Magnetic moments of ZnVF5 (C2/c)

The starting structure is Materials Project mp-1394906.

Method
VASP relaxed the atoms and the lattice in PBE+U, with PBE PAW potentials (F, V_pv, Zn), a 520 eV cutoff, Gaussian smearing of 0.05 eV, U = 3.25 eV on V d and 5×5×3 k-points along the computed cell's own vectors. r2SCAN was run once at that geometry, with no U, from the same starting spins. The spins are collinear and spin–orbit coupling is left out, so no moment has an orbital part. An atom's moment is the part within a sphere round it, so the atoms' moments needn't add up to the cell's. In a test, such moments on V to Ni lay typically 0.2 to 0.4 μB from measured ordered moments. In a test, a search of spin orders like the one below ended with antiparallel spins for three in four known antiferromagnets, and with parallel ones for seven in eight ferromagnets.

Computing times, on virtual CPUs of a shared server
Method | k-points | Work | Runs | Total CPU time
PBE+U (VASP) | 5×5×3 | 1 cell of 14 atoms, relaxed | 5 | 14 h
r2SCAN (VASP) | 5×5×3 | 1 cell of 14 atoms, fixed geometry | 1 | 44 min
A total includes any relaxation, mostly from another method's geometry, and further runs for band edges, spin states, other properties or references, whose cells and meshes can differ.

The PBE+U formation energy is against the pure elements, each relaxed by the same method but with no U on V. It includes the fitted corrections of Wang et al. (2021) that the Materials Project uses: −0.462 eV for each F and −1.700 eV for each V. In a test on known compounds, such values lay typically 0.05 eV per atom from measured enthalpies, and over 0.18 in one case of ten. It doesn't show whether the crystal is stable against other compounds.

Results
Net spin moment of the 14-atom cell: PBE+U gives 4.00 μB, r2SCAN gives 4.00 μB
Formation energy: PBE+U gives −2.929 eV/atom
Volume: PBE+U gives 13.28 Å³ per atom

In PBE+U the state given has parallel spins, and a gap at the computed k-points. Its spins started with sizes of 3 μB on V. The crystal was first relaxed from a start with parallel spins, and two other patterns of signs were then tried at that geometry. The first state is the one given. The nearest other had antiparallel spins that cancel, and lay within 1 meV per atom of V of it, above or below. So small a difference leaves the true order open. The relaxation kept the symmetry of the atoms and their starting spins. Any distortions of under 0.02 Å were then averaged out.

Structure
The crystal is monoclinic (C2/c). Its 14-atom cell in JSON:
{"lattice_angstrom": [[4.3425, -3.1265, -0.0168], [4.3425, 3.1265, -0.0168], [-3.4284, 0.0, 6.8616]], "species": ["F", "F", "F", "F", "F", "F", "F", "F", "F", "F", "V", "V", "Zn", "Zn"], "fractional": [[0.879, 0.121, 0.75], [0.121, 0.879, 0.25], [0.2871, 0.2081, 0.6373], [0.7919, 0.7129, 0.8627], [0.3259, 0.7245, 0.9544], [0.2755, 0.6741, 0.5456], [0.6741, 0.2755, 0.0456], [0.7245, 0.3259, 0.4544], [0.2081, 0.2871, 0.1373], [0.7129, 0.7919, 0.3627], [0.0, 0.0, 0.0], [0.0, 0.0, 0.5], [0.4718, 0.5282, 0.25], [0.5282, 0.4718, 0.75]]}

Spin moments in μB, in the same order of atoms:
PBE+U: 0.01 0.01 0.00 0.00 0.00 0.00 0.00 0.00 0.00 0.00 1.90 1.90 0.00 0.00
r2SCAN: 0.02 0.02 0.00 0.00 0.00 0.00 0.00 0.00 0.00 0.00 1.87 1.87 0.00 0.00